Relaxed structures: TiSi2

A uniaxial stress strained TiSi2 along [100]. Positive strain is tensile. The atoms and the rest of the lattice relaxed, so that the only stress is the imposed one.

TiSi2 (Fddd), relaxed in HSEsol (our DFT code):
{"group": "Fddd", "origin": 2, "cell": {"a": 4.744, "b": 8.158, "c": 8.437}, "sites": [["Si", "16f", 0.125, 0.2897, 0.125], ["Ti", "8b", 0.125, 0.125, 0.625]]}

TiSi2 (Fddd), -2.4% uniaxial strain along [100], relaxed in r2SCAN (our DFT code):
{"group": "Fddd", "origin": 2, "cell": {"a": 4.662, "b": 8.24, "c": 8.567}, "sites": [["Si", "16f", 0.125, 0.287, 0.125], ["Ti", "8b", 0.125, 0.125, 0.625]]}

TiSi2 (Fddd), -2.4% uniaxial strain along [100], relaxed in PBEsol (our DFT code):
{"group": "Fddd", "origin": 2, "cell": {"a": 4.644, "b": 8.197, "c": 8.546}, "sites": [["Si", "16f", 0.125, 0.2882, 0.125], ["Ti", "8b", 0.125, 0.125, 0.625]]}

TiSi2 (Fddd), -2.4% uniaxial strain along [100], relaxed in TM (VASP):
{"group": "Fddd", "origin": 2, "cell": {"a": 4.637, "b": 8.172, "c": 8.559}, "sites": [["Si", "16f", 0.125, 0.2873, 0.125], ["Ti", "8b", 0.125, 0.125, 0.625]]}

TiSi2 (Fddd), -2.4% uniaxial strain along [100], relaxed in HSE06 (our DFT code):
{"group": "Fddd", "origin": 2, "cell": {"a": 4.661, "b": 8.226, "c": 8.531}, "sites": [["Si", "16f", 0.125, 0.2881, 0.125], ["Ti", "8b", 0.125, 0.125, 0.625]]}

TiSi2 (Fddd), -2.4% uniaxial strain along [100], relaxed in HSEsol (our DFT code):
{"group": "Fddd", "origin": 2, "cell": {"a": 4.63, "b": 8.169, "c": 8.487}, "sites": [["Si", "16f", 0.125, 0.2886, 0.125], ["Ti", "8b", 0.125, 0.125, 0.625]]}

TiSi2 (Fddd), -2.4% uniaxial strain along [100], relaxed in AM05 (SIESTA):
{"group": "Fddd", "origin": 2, "cell": {"a": 4.638, "b": 8.166, "c": 8.556}, "sites": [["Si", "16f", 0.125, 0.288, 0.125], ["Ti", "8b", 0.125, 0.125, 0.625]]}

TiSi2 (Fddd), -1.2% uniaxial strain along [100], relaxed in r2SCAN (our DFT code):
{"group": "Fddd", "origin": 2, "cell": {"a": 4.719, "b": 8.231, "c": 8.548}, "sites": [["Si", "16f", 0.125, 0.2871, 0.125], ["Ti", "8b", 0.125, 0.125, 0.625]]}

TiSi2 (Fddd), -1.2% uniaxial strain along [100], relaxed in PBEsol (our DFT code):
{"group": "Fddd", "origin": 2, "cell": {"a": 4.701, "b": 8.186, "c": 8.526}, "sites": [["Si", "16f", 0.125, 0.2883, 0.125], ["Ti", "8b", 0.125, 0.125, 0.625]]}

TiSi2 (Fddd), -1.2% uniaxial strain along [100], relaxed in TM (VASP):
{"group": "Fddd", "origin": 2, "cell": {"a": 4.694, "b": 8.16, "c": 8.54}, "sites": [["Si", "16f", 0.125, 0.2873, 0.125], ["Ti", "8b", 0.125, 0.125, 0.625]]}

TiSi2 (Fddd), -1.2% uniaxial strain along [100], relaxed in HSE06 (our DFT code):
{"group": "Fddd", "origin": 2, "cell": {"a": 4.718, "b": 8.22, "c": 8.506}, "sites": [["Si", "16f", 0.125, 0.2886, 0.125], ["Ti", "8b", 0.125, 0.125, 0.625]]}

TiSi2 (Fddd), -1.2% uniaxial strain along [100], relaxed in HSEsol (our DFT code):
{"group": "Fddd", "origin": 2, "cell": {"a": 4.687, "b": 8.162, "c": 8.463}, "sites": [["Si", "16f", 0.125, 0.2891, 0.125], ["Ti", "8b", 0.125, 0.125, 0.625]]}

TiSi2 (Fddd), -1.2% uniaxial strain along [100], relaxed in AM05 (SIESTA):
{"group": "Fddd", "origin": 2, "cell": {"a": 4.695, "b": 8.155, "c": 8.536}, "sites": [["Si", "16f", 0.125, 0.2881, 0.125], ["Ti", "8b", 0.125, 0.125, 0.625]]}

TiSi2 (Fddd), +1.2% uniaxial strain along [100], relaxed in r2SCAN (our DFT code):
{"group": "Fddd", "origin": 2, "cell": {"a": 4.834, "b": 8.222, "c": 8.506}, "sites": [["Si", "16f", 0.125, 0.2876, 0.125], ["Ti", "8b", 0.125, 0.125, 0.625]]}

TiSi2 (Fddd), +1.2% uniaxial strain along [100], relaxed in PBEsol (our DFT code):
{"group": "Fddd", "origin": 2, "cell": {"a": 4.815, "b": 8.171, "c": 8.484}, "sites": [["Si", "16f", 0.125, 0.2889, 0.125], ["Ti", "8b", 0.125, 0.125, 0.625]]}

TiSi2 (Fddd), +1.2% uniaxial strain along [100], relaxed in TM (VASP):
{"group": "Fddd", "origin": 2, "cell": {"a": 4.808, "b": 8.143, "c": 8.5}, "sites": [["Si", "16f", 0.125, 0.2874, 0.125], ["Ti", "8b", 0.125, 0.125, 0.625]]}

TiSi2 (Fddd), +1.2% uniaxial strain along [100], relaxed in HSE06 (our DFT code):
{"group": "Fddd", "origin": 2, "cell": {"a": 4.833, "b": 8.216, "c": 8.454}, "sites": [["Si", "16f", 0.125, 0.2898, 0.125], ["Ti", "8b", 0.125, 0.125, 0.625]]}

TiSi2 (Fddd), +1.2% uniaxial strain along [100], relaxed in HSEsol (our DFT code):
{"group": "Fddd", "origin": 2, "cell": {"a": 4.801, "b": 8.156, "c": 8.413}, "sites": [["Si", "16f", 0.125, 0.2902, 0.125], ["Ti", "8b", 0.125, 0.125, 0.625]]}

TiSi2 (Fddd), +1.2% uniaxial strain along [100], relaxed in AM05 (SIESTA):
{"group": "Fddd", "origin": 2, "cell": {"a": 4.809, "b": 8.14, "c": 8.498}, "sites": [["Si", "16f", 0.125, 0.2883, 0.125], ["Ti", "8b", 0.125, 0.125, 0.625]]}

TiSi2 (Fddd), +2.4% uniaxial strain along [100], relaxed in r2SCAN (our DFT code):
{"group": "Fddd", "origin": 2, "cell": {"a": 4.891, "b": 8.222, "c": 8.482}, "sites": [["Si", "16f", 0.125, 0.2881, 0.125], ["Ti", "8b", 0.125, 0.125, 0.625]]}

TiSi2 (Fddd), +2.4% uniaxial strain along [100], relaxed in PBEsol (our DFT code):
{"group": "Fddd", "origin": 2, "cell": {"a": 4.872, "b": 8.167, "c": 8.461}, "sites": [["Si", "16f", 0.125, 0.2893, 0.125], ["Ti", "8b", 0.125, 0.125, 0.625]]}

TiSi2 (Fddd), +2.4% uniaxial strain along [100], relaxed in TM (VASP):
{"group": "Fddd", "origin": 2, "cell": {"a": 4.865, "b": 8.139, "c": 8.477}, "sites": [["Si", "16f", 0.125, 0.2877, 0.125], ["Ti", "8b", 0.125, 0.125, 0.625]]}

TiSi2 (Fddd), +2.4% uniaxial strain along [100], relaxed in HSE06 (our DFT code):
{"group": "Fddd", "origin": 2, "cell": {"a": 4.89, "b": 8.217, "c": 8.429}, "sites": [["Si", "16f", 0.125, 0.2904, 0.125], ["Ti", "8b", 0.125, 0.125, 0.625]]}

TiSi2 (Fddd), +2.4% uniaxial strain along [100], relaxed in HSEsol (our DFT code):
{"group": "Fddd", "origin": 2, "cell": {"a": 4.858, "b": 8.157, "c": 8.389}, "sites": [["Si", "16f", 0.125, 0.2907, 0.125], ["Ti", "8b", 0.125, 0.125, 0.625]]}

TiSi2 (Fddd), +2.4% uniaxial strain along [100], relaxed in AM05 (SIESTA):
{"group": "Fddd", "origin": 2, "cell": {"a": 4.866, "b": 8.136, "c": 8.479}, "sites": [["Si", "16f", 0.125, 0.2885, 0.125], ["Ti", "8b", 0.125, 0.125, 0.625]]}

TiSi2 (Fddd), +2.4% uniaxial strain along [100], other dimensions held, relaxed in r2SCAN (our DFT code):
{"group": "Fddd", "origin": 2, "cell": {"a": 4.891, "b": 8.226, "c": 8.527}, "sites": [["Si", "16f", 0.125, 0.2878, 0.125], ["Ti", "8b", 0.125, 0.125, 0.625]]}

TiSi2 (Fddd), +2.4% uniaxial strain along [100], other dimensions held, relaxed in PBEsol (our DFT code):
{"group": "Fddd", "origin": 2, "cell": {"a": 4.872, "b": 8.177, "c": 8.505}, "sites": [["Si", "16f", 0.125, 0.2891, 0.125], ["Ti", "8b", 0.125, 0.125, 0.625]]}

TiSi2 (Fddd), +2.4% uniaxial strain along [100], other dimensions held, relaxed in TM (VASP):
{"group": "Fddd", "origin": 2, "cell": {"a": 4.865, "b": 8.15, "c": 8.52}, "sites": [["Si", "16f", 0.125, 0.2875, 0.125], ["Ti", "8b", 0.125, 0.125, 0.625]]}

TiSi2 (Fddd), +2.4% uniaxial strain along [100], other dimensions held, relaxed in HSE06 (our DFT code):
{"group": "Fddd", "origin": 2, "cell": {"a": 4.89, "b": 8.215, "c": 8.48}, "sites": [["Si", "16f", 0.125, 0.2901, 0.125], ["Ti", "8b", 0.125, 0.125, 0.625]]}

TiSi2 (Fddd), +2.4% uniaxial strain along [100], other dimensions held, relaxed in HSEsol (our DFT code):
{"group": "Fddd", "origin": 2, "cell": {"a": 4.858, "b": 8.158, "c": 8.437}, "sites": [["Si", "16f", 0.125, 0.2904, 0.125], ["Ti", "8b", 0.125, 0.125, 0.625]]}

TiSi2 (Fddd), +2.4% uniaxial strain along [100], other dimensions held, relaxed in AM05 (SIESTA):
{"group": "Fddd", "origin": 2, "cell": {"a": 4.866, "b": 8.148, "c": 8.517}, "sites": [["Si", "16f", 0.125, 0.2884, 0.125], ["Ti", "8b", 0.125, 0.125, 0.625]]}
